Crystal record: CaAu5Ga2 (Immm)

This crystal was built from CaAu5Si2 (Immm) by replacing Si by Ga.

We optimised the atoms and lattice with plane-wave r2SCAN in our DFT code, keeping the symmetry. For comparison we relaxed it with PBEsol (our DFT code) and the machine-learned potential MACE-MPA-0.

Computing times, on virtual CPUs of a shared AMD EPYC server
Method | k-points | One run
r2SCAN (our DFT code) | 10×10×10 | 1.7 min on 2 CPUs
r2SCAN (GPAW) | 10×10×10 | not given
PBEsol (our DFT code) | 10×10×10 | 1.9 min on 1 CPU
OFR2 (VASP) | 10×10×10 | not given
HSE06 (our DFT code) | 8×8×8 | 49 s on 16 CPUs
MACE-MPA-0 | n/a | under 1 s on 1 CPU
One run is the wall time to compute the 8-atom cell from scratch, at fixed geometry with those k-points, plus any analysis of its bands, orbitals and charges, which differs between methods.

The density of states is a broadened average over interpolated bands, and can be 20% or more from the value at the Fermi level itself.

data_CaAu5Ga2
_symmetry_space_group_name_H-M 'Immm'
_symmetry_Int_Tables_number 71
_cell_length_a 4.076
_cell_length_b 7.207
_cell_length_c 10.719
_cell_angle_alpha 90
_cell_angle_beta 90
_cell_angle_gamma 90
loop_
_atom_site_label
_atom_site_fract_x
_atom_site_fract_y
_atom_site_fract_z
Ga1 0 0.5 0.2441
Ca1 0 0 0
Au1 0 0.5 0
Au2 0 0.2059 0.3647

Property | Method and value
Formation energy (eV/atom) | r2SCAN gives −0.394, PBEsol gives −0.376, MACE-MPA-0 gives −0.384
Volume per atom (Å³) | r2SCAN gives 19.68, PBEsol gives 18.94, MACE-MPA-0 gives 20.38
Density of states at E_F (states/eV per atom) | r2SCAN gives 0.36, PBEsol gives 0.38
Highest phonon at Γ (cm⁻¹) | PBEsol gives 229, MACE-MPA-0 gives 195

It has no band gap in r2SCAN. It has none in HSE06 either.

At 0 K, PBEsol finds almost no stiffness against one strain.